Relaxed structures: LaRu4P12

A uniaxial stress strained LaRu4P12 along [001]. Positive strain is tensile. Indices refer to the conventional cell of the ordered crystal (Im-3). The atoms and the rest of the lattice relaxed, so that the only stress is the imposed one.

LaRu4P12 (Im-3), relaxed in r2SCAN+D3(BJ)-ATM:
{"group": "Im-3", "cell": {"a": 8.058}, "sites": [["La", "2a", 0, 0, 0], ["P", "24g", 0, 0.3584, 0.1438], ["Ru", "8c", 0.25, 0.25, 0.25]]}

LaRu4P12 (Im-3), -1% uniaxial strain along [001], relaxed in r2SCAN:
{"group": "Immm", "cell": {"a": 8.004, "b": 8.105, "c": 8.105}, "sites": [["La", "2a", 0, 0, 0], ["P", "8l", 0, 0.1431, 0.359], ["P", "8m", 0.1425, 0.5, 0.3561], ["P", "8n", 0.1445, 0.3586, 0], ["Ru", "8k", 0.25, 0.25, 0.25]]}

LaRu4P12 (Im-3), -1% uniaxial strain along [001], relaxed in PBEsol:
{"group": "Immm", "cell": {"a": 7.948, "b": 8.05, "c": 8.051}, "sites": [["La", "2a", 0, 0, 0], ["P", "8l", 0, 0.1443, 0.3583], ["P", "8m", 0.1432, 0.5, 0.3549], ["P", "8n", 0.1458, 0.3579, 0], ["Ru", "8k", 0.25, 0.25, 0.25]]}

LaRu4P12 (Im-3), -1% uniaxial strain along [001], relaxed in r2SCAN+D3(BJ)-ATM:
{"group": "Immm", "cell": {"a": 7.979, "b": 8.078, "c": 8.079}, "sites": [["La", "2a", 0, 0, 0], ["P", "8l", 0, 0.1431, 0.359], ["P", "8m", 0.1424, 0.5, 0.3561], ["P", "8n", 0.1446, 0.3586, 0], ["Ru", "8k", 0.25, 0.25, 0.25]]}

LaRu4P12 (Im-3), -0.5% uniaxial strain along [001], relaxed in r2SCAN:
{"group": "Immm", "cell": {"a": 8.044, "b": 8.095, "c": 8.095}, "sites": [["La", "2a", 0, 0, 0], ["P", "8l", 0, 0.1435, 0.3586], ["P", "8m", 0.1421, 0.5, 0.3561], ["P", "8n", 0.1442, 0.3584, 0], ["Ru", "8k", 0.25, 0.25, 0.25]]}

LaRu4P12 (Im-3), -0.5% uniaxial strain along [001], relaxed in PBEsol:
{"group": "Immm", "cell": {"a": 7.989, "b": 8.04, "c": 8.04}, "sites": [["La", "2a", 0, 0, 0], ["P", "8l", 0, 0.1447, 0.358], ["P", "8m", 0.1428, 0.5, 0.3549], ["P", "8n", 0.1454, 0.3578, 0], ["Ru", "8k", 0.25, 0.25, 0.25]]}

LaRu4P12 (Im-3), -0.5% uniaxial strain along [001], relaxed in r2SCAN+D3(BJ)-ATM:
{"group": "Immm", "cell": {"a": 8.019, "b": 8.068, "c": 8.068}, "sites": [["La", "2a", 0, 0, 0], ["P", "8l", 0, 0.1435, 0.3587], ["P", "8m", 0.142, 0.5, 0.3561], ["P", "8n", 0.1442, 0.3585, 0], ["Ru", "8k", 0.25, 0.25, 0.25]]}

LaRu4P12 (Im-3), +0.5% uniaxial strain along [001], relaxed in r2SCAN:
{"group": "Immm", "cell": {"a": 8.075, "b": 8.075, "c": 8.125}, "sites": [["La", "2a", 0, 0, 0], ["P", "8l", 0, 0.1438, 0.3587], ["P", "8m", 0.1418, 0.5, 0.3565], ["P", "8n", 0.1442, 0.358, 0], ["Ru", "8k", 0.25, 0.25, 0.25]]}

LaRu4P12 (Im-3), +0.5% uniaxial strain along [001], relaxed in PBEsol:
{"group": "Immm", "cell": {"a": 8.019, "b": 8.019, "c": 8.069}, "sites": [["La", "2a", 0, 0, 0], ["P", "8l", 0, 0.1451, 0.358], ["P", "8m", 0.1425, 0.5, 0.3553], ["P", "8n", 0.1455, 0.3573, 0], ["Ru", "8k", 0.25, 0.25, 0.25]]}

LaRu4P12 (Im-3), +0.5% uniaxial strain along [001], relaxed in r2SCAN+D3(BJ)-ATM:
{"group": "Immm", "cell": {"a": 8.048, "b": 8.048, "c": 8.1}, "sites": [["La", "2a", 0, 0, 0], ["P", "8l", 0, 0.1438, 0.3588], ["P", "8m", 0.1418, 0.5, 0.3565], ["P", "8n", 0.1442, 0.358, 0], ["Ru", "8k", 0.25, 0.25, 0.25]]}

LaRu4P12 (Im-3), +1% uniaxial strain along [001], relaxed in r2SCAN:
{"group": "Immm", "cell": {"a": 8.065, "b": 8.065, "c": 8.165}, "sites": [["La", "2a", 0, 0, 0], ["P", "8l", 0, 0.1438, 0.3591], ["P", "8m", 0.142, 0.5, 0.3568], ["P", "8n", 0.1445, 0.3577, 0], ["Ru", "8k", 0.25, 0.25, 0.25]]}

LaRu4P12 (Im-3), +1% uniaxial strain along [001], relaxed in PBEsol:
{"group": "Immm", "cell": {"a": 8.008, "b": 8.009, "c": 8.109}, "sites": [["La", "2a", 0, 0, 0], ["P", "8l", 0, 0.1451, 0.3584], ["P", "8m", 0.1427, 0.5, 0.3556], ["P", "8n", 0.1459, 0.3569, 0], ["Ru", "8k", 0.25, 0.25, 0.25]]}

LaRu4P12 (Im-3), +1% uniaxial strain along [001], relaxed in r2SCAN+D3(BJ)-ATM:
{"group": "Immm", "cell": {"a": 8.038, "b": 8.039, "c": 8.14}, "sites": [["La", "2a", 0, 0, 0], ["P", "8l", 0, 0.1438, 0.3592], ["P", "8m", 0.1419, 0.5, 0.3568], ["P", "8n", 0.1446, 0.3577, 0], ["Ru", "8k", 0.25, 0.25, 0.25]]}

LaRu4P12 (Im-3), +1% uniaxial strain along [001], other dimensions held, relaxed in r2SCAN:
{"group": "Immm", "cell": {"a": 8.085, "b": 8.085, "c": 8.165}, "sites": [["La", "2a", 0, 0, 0], ["P", "8l", 0, 0.358, 0.1433], ["P", "8m", 0.1438, 0, 0.3588], ["P", "8n", 0.1423, 0.3556, 0.5], ["Ru", "8k", 0.25, 0.25, 0.25]]}

LaRu4P12 (Im-3), +1% uniaxial strain along [001], other dimensions held, relaxed in PBEsol:
{"group": "Immm", "cell": {"a": 8.029, "b": 8.029, "c": 8.109}, "sites": [["La", "2a", 0, 0, 0], ["P", "8l", 0, 0.3573, 0.1445], ["P", "8m", 0.1451, 0, 0.3582], ["P", "8n", 0.143, 0.3543, 0.5], ["Ru", "8k", 0.25, 0.25, 0.25]]}

LaRu4P12 (Im-3), +1% uniaxial strain along [001], other dimensions held, relaxed in r2SCAN+D3(BJ)-ATM:
{"group": "Immm", "cell": {"a": 8.06, "b": 8.06, "c": 8.14}, "sites": [["La", "2a", 0, 0, 0], ["P", "8l", 0, 0.3581, 0.1433], ["P", "8m", 0.1438, 0, 0.3589], ["P", "8n", 0.1422, 0.3556, 0.5], ["Ru", "8k", 0.25, 0.25, 0.25]]}
